Relaxed structures: MgCdZnO3

One point defect at a time was put into MgCdZnO3: O vacancy (next to 1 Cd, 1 Mg and 2 Zn); Mg vacancy; Zn-on-Cd antisite. The perfect cell has 24 atoms. Its lattice was held, and the atoms relaxed.

MgCdZnO3 (P21), relaxed in PBEsol (VASP):
{"group": "P2_1", "cell": {"a": 3.366, "b": 5.2, "c": 9.128, "beta": 100.62}, "sites": [["Cd", "2a", 0.2153, 0.519, 0.4309], ["Mg", "2a", 0.1028, 0.0067, 0.2058], ["O", "2a", 0.097, 0.6239, 0.1948], ["O", "2a", 0.2096, 0.0875, 0.419], ["O", "2a", 0.4452, 0.6207, 0.8902], ["Zn", "2a", 0.4507, 0.0013, 0.9004]]}

A neutral O vacancy (next to 1 Cd, 1 Mg and 2 Zn) in MgCdZnO3 (P21), 24-atom cell, relaxed in PBEsol (VASP):
23
Lattice="3.3656 0 5.2005 3.3656 0 -5.2005 1.6828 8.9714 0" pbc="T T T"
O 5.046 7.195 -3.196
O 3.377 3.731 -2.886
Cd 5.092 5.069 -2.657
Zn 3.356 8.073 -2.584
Mg 3.364 1.827 -2.411
O 3.317 8.032 -0.585
O 6.771 8.101 -0.597
O 1.523 5.158 -0.464
O 5.193 5.21 -0.385
O 3.358 1.741 -0.35
Cd 3.363 4.029 -0.237
Cd 6.732 3.53 -0.087
Zn 1.409 0.963 -0.022
Zn 5.337 1.009 -0.019
Mg 1.643 7.075 -0.002
Mg 5.074 7.177 -0.035
Mg 3.364 1.85 1.837
O 1.612 0.983 1.996
O 5.113 0.979 2.011
O 3.374 3.766 2.026
O 5.046 7.239 1.961
Cd 5.037 5.095 2.454
Zn 3.371 8.079 2.606

A neutral Mg vacancy in MgCdZnO3 (P21), 24-atom cell, spin-polarized, relaxed in PBEsol (VASP):
23
Lattice="3.3656 0 5.2005 3.3656 0 -5.2005 1.6828 8.9714 0" pbc="T T T"
O 3.369 3.795 -3.299
O 5.03 7.212 -3.234
Mg 3.364 1.958 -2.68
Cd 4.927 5.131 -2.655
Zn 3.359 8.128 -2.616
O 3.362 1.793 -0.688
O 6.714 7.948 -0.648
O 3.377 7.983 -0.649
O 6.73 1.674 -0.484
Cd 6.746 3.842 -0.388
O 1.777 5.181 -0.419
O 4.967 5.156 -0.402
Zn 5.004 0.88 -0.06
Zn 1.725 0.896 -0.03
Mg 1.691 7.117 -0.031
Mg 5.033 7.085 -0.034
Cd 3.363 3.782 0.246
O 1.51 0.886 1.879
O 5.213 0.911 1.853
O 5.054 7.254 1.954
O 3.378 3.959 2.434
Cd 5.184 5.156 2.533
Zn 3.36 8.082 2.583

A neutral Zn-on-Cd antisite in MgCdZnO3 (P21), 24-atom cell, relaxed in PBEsol (VASP):
24
Lattice="3.3656 0 5.2005 3.3656 0 -5.2005 1.6828 8.9714 0" pbc="T T T"
O 5.05 7.186 -3.24
O 3.366 3.753 -3.113
Cd 5.041 5.064 -2.679
Mg 3.364 1.881 -2.577
Zn 3.372 8.074 -2.613
O 3.367 1.955 -0.56
O 3.379 8.016 -0.618
O 6.72 7.972 -0.609
O 1.804 5.119 -0.428
O 4.927 5.113 -0.426
Cd 6.732 3.873 -0.116
Zn 1.683 0.948 -0.014
Zn 5.046 0.928 -0.02
Zn 3.365 3.925 -0.016
Mg 1.705 7.089 -0.039
Mg 5.029 7.074 -0.024
O 1.659 0.982 1.981
O 5.071 0.984 1.972
O 3.365 3.769 1.988
O 5.049 7.193 1.976
Mg 3.365 1.863 2.496
Cd 5.056 5.062 2.522
Zn 3.362 8.071 2.595
O 3.361 1.762 4.493
